Relaxed structures: Sr2Ag4ZnSn3

In Sr2Ag4ZnSn3, one Sr atom in 6 was replaced by Ba, La or Eu. All runs used one cell of 30 atoms, in which the atoms and the lattice relaxed.

Sr2Ag4ZnSn3 (C222), relaxed in PBEsol:
{"group": "C222", "cell": {"a": 6.477, "b": 6.512, "c": 11.261}, "sites": [["Ag", "2a", 0, 0, 0], ["Ag", "2b", 0, 0.5, 0], ["Ag", "4k", 0.25, 0.25, 0.3733], ["Sn", "2d", 0, 0, 0.5], ["Sn", "4k", 0.25, 0.25, 0.1355], ["Sr", "4k", 0.25, 0.25, 0.751], ["Zn", "2c", 0, 0.5, 0.5]]}

Sr2Ag4ZnSn3 (C222), relaxed in r2SCAN:
{"group": "C222", "cell": {"a": 6.556, "b": 6.602, "c": 11.334}, "sites": [["Ag", "2a", 0, 0, 0], ["Ag", "2b", 0, 0.5, 0], ["Ag", "4k", 0.25, 0.25, 0.3746], ["Sn", "2d", 0, 0, 0.5], ["Sn", "4k", 0.25, 0.25, 0.1357], ["Sr", "4k", 0.25, 0.25, 0.7521], ["Zn", "2c", 0, 0.5, 0.5]]}

Ba substituting for Sr in Sr2Ag4ZnSn3 (C222), 1 in 6, relaxed in PBEsol:
30
Lattice="4.6336 4.6382 0 -9.2348 4.6059 0 0 0 11.2025" pbc="T T T"
Ag -4.612 4.617 0.009
Ag -2.295 6.936 0.01
Sn -6.928 4.616 1.493
Sn -2.296 4.617 1.493
Sn 2.322 4.633 1.508
Sr -4.619 2.31 2.738
Sr -4.605 6.924 2.738
Ba 0.005 2.314 2.883
Ag -6.896 4.558 4.182
Ag 2.322 4.633 4.233
Ag -2.328 4.676 4.182
Zn -2.41 2.35 5.61
Sn -4.612 4.617 5.624
Sn -0.018 4.725 5.608
Zn -6.814 6.883 5.61
Zn -2.295 6.936 5.642
Sn -4.572 9.146 5.608
Ag 0.005 2.314 6.847
Ag -4.662 2.337 7.09
Ag -4.562 6.897 7.09
Sr -6.914 4.599 8.448
Sr -2.31 4.635 8.448
Sr 2.322 4.633 8.374
Sn 0.005 2.314 9.551
Sn 0.044 6.92 9.754
Sn -4.634 6.952 9.754
Ag -0.004 0.071 11.173
Ag -2.23 2.301 11.182
Ag 2.241 2.327 11.182
Ag 0.015 4.557 11.173

Ba substituting for Sr in Sr2Ag4ZnSn3 (C222), 1 in 6, relaxed in r2SCAN:
30
Lattice="4.7005 4.7044 0 -9.3596 4.663 0 0 0 11.2763" pbc="T T T"
Ag -4.673 4.677 0.015
Ag -2.323 7.029 0.016
Sn -7.013 4.67 1.513
Sn -2.333 4.684 1.513
Sn 2.357 4.698 1.492
Sr -4.681 2.335 2.737
Sr -4.665 7.019 2.737
Ba 0.007 2.345 2.895
Ag -6.993 4.619 4.237
Ag -2.353 4.734 4.237
Ag 2.357 4.698 4.254
Zn -2.473 2.369 5.649
Sn -0.002 4.81 5.646
Zn -6.873 6.985 5.649
Sn -4.643 9.248 5.646
Sn -4.673 4.677 5.665
Zn -2.323 7.029 5.691
Ag 0.007 2.345 6.843
Ag -4.738 2.373 7.14
Ag -4.608 6.98 7.14
Sr 2.357 4.698 8.45
Sr -7.008 4.659 8.514
Sr -2.338 4.694 8.514
Sn 0.007 2.345 9.591
Sn -4.692 7.041 9.828
Sn 0.047 7.017 9.828
Ag 0.011 0.08 11.241
Ag 0.003 4.61 11.241
Ag -2.251 2.345 11.25
Ag 2.264 2.346 11.25

La substituting for Sr in Sr2Ag4ZnSn3 (C222), 1 in 6, relaxed in PBEsol:
30
Lattice="4.5646 4.5812 0 -9.1161 4.5682 0 0 0 11.2922" pbc="T T T"
Ag -2.301 2.288 0.016
Ag -4.556 4.573 0.009
Ag 0.001 4.6 0.005
Ag -6.811 6.857 0.016
Ag -2.274 6.863 0.024
Ag -4.548 9.126 0.005
Sn 2.284 4.579 1.537
Sn -6.852 4.588 1.558
Sn -2.259 4.557 1.558
Sr -4.559 2.293 2.833
La 0.002 2.288 2.775
Sr -4.553 6.852 2.833
Ag -2.266 4.547 4.221
Ag -6.846 4.598 4.221
Ag 2.284 4.579 4.179
Sn -0.017 0.045 5.64
Zn -2.227 2.259 5.599
Zn 2.232 2.318 5.599
Sn 0.021 4.532 5.64
Zn -2.274 6.863 5.625
Sn -4.556 4.573 5.654
Ag 0.002 2.288 7.138
Ag 0.048 6.841 7.053
Ag -4.595 6.886 7.053
Sr -6.839 4.571 8.465
Sr -2.272 4.574 8.465
Sr 2.284 4.579 8.494
Sn -4.564 2.289 9.742
Sn -4.548 6.856 9.742
Sn 0.002 2.288 9.808

La substituting for Sr in Sr2Ag4ZnSn3 (C222), 1 in 6, relaxed in r2SCAN:
30
Lattice="4.6245 4.6427 0 -9.2355 4.6292 0 0 0 11.3635" pbc="T T T"
Ag -2.357 2.328 0.019
Ag -4.616 4.634 0.003
Ag -0.007 4.689 0.007
Ag -6.874 6.939 0.019
Ag -2.303 6.955 0.018
Ag -4.6 9.221 0.007
Sn 2.314 4.64 1.539
Sn -6.939 4.643 1.577
Sn -2.292 4.624 1.577
La 0.002 2.319 2.743
Sr -4.617 2.323 2.852
Sr -4.614 6.944 2.852
Ag 2.314 4.64 4.21
Ag -2.29 4.598 4.271
Ag -6.941 4.669 4.271
Zn -2.222 2.278 5.635
Zn 2.227 2.36 5.635
Sn -0.026 0.074 5.681
Sn -4.616 4.634 5.689
Sn 0.03 4.564 5.681
Zn -2.303 6.955 5.651
Ag 0.063 6.922 7.059
Ag -4.669 6.988 7.059
Ag 0.002 2.319 7.221
Sr -6.931 4.636 8.519
Sr -2.301 4.631 8.519
Sr 2.314 4.64 8.572
Sn -4.63 2.325 9.781
Sn -4.601 6.942 9.781
Sn 0.002 2.319 9.915

Eu substituting for Sr in Sr2Ag4ZnSn3 (C222), 1 in 6, spin-polarized, relaxed in PBEsol:
30
Lattice="4.5855 4.5867 0 -9.1435 4.5593 0 0 0 11.2604" pbc="T T T"
Ag -2.322 2.264 0.012
Ag -4.567 4.568 0
Ag 0.028 4.615 0.013
Ag -6.812 6.873 0.012
Ag -2.274 6.862 0.008
Ag -4.577 9.109 0.013
Sn -6.874 4.585 1.527
Sn -2.261 4.552 1.527
Sn 2.297 4.582 1.566
Sr -4.574 2.284 2.822
Eu 0.005 2.289 2.759
Sr -4.56 6.853 2.822
Ag -6.858 4.583 4.191
Ag -2.276 4.554 4.191
Ag 2.297 4.582 4.215
Sn 0.005 0.059 5.622
Zn -2.222 2.281 5.612
Zn 2.231 2.296 5.612
Sn 0.004 4.518 5.622
Sn -4.567 4.568 5.625
Zn -2.274 6.862 5.607
Ag 0.047 6.84 7.015
Ag -4.596 6.884 7.015
Ag 0.005 2.289 7.144
Sr -6.858 4.568 8.449
Sr -2.276 4.569 8.449
Sr 2.297 4.582 8.463
Sn -4.583 2.289 9.702
Sn -4.551 6.848 9.702
Sn 0.005 2.289 9.809

Eu substituting for Sr in Sr2Ag4ZnSn3 (C222), 1 in 6, spin-polarized, relaxed in r2SCAN:
30
Lattice="4.6646 4.6678 0 -9.2742 4.6128 0 0 0 11.2988" pbc="T T T"
Ag -2.4 2.293 0.022
Ag 0.042 4.734 0.022
Ag -6.856 6.969 0.022
Ag -4.633 9.196 0.022
Sn -6.961 4.631 1.523
Sn -2.295 4.631 1.523
Sn 2.341 4.659 1.585
Eu 0.009 2.325 2.714
Sr -4.637 2.308 2.837
Sr -4.619 6.954 2.837
Ag -6.953 4.638 4.216
Ag -2.303 4.624 4.216
Ag 2.341 4.659 4.275
Sn 0.017 0.114 5.648
Zn -2.19 2.324 5.64
Zn 2.208 2.325 5.64
Sn 0.002 4.536 5.648
Sn -4.628 4.631 5.641
Zn -2.296 6.965 5.608
Ag 0.087 6.926 6.968
Ag -4.678 7.004 6.968
Ag 0.009 2.325 7.247
Sr -6.957 4.63 8.487
Sr -2.299 4.632 8.487
Sr 2.341 4.659 8.515
Sn -4.655 2.322 9.692
Sn -4.601 6.941 9.692
Sn 0.009 2.325 9.931
Ag -4.628 4.631 11.274
Ag -2.296 6.965 11.282
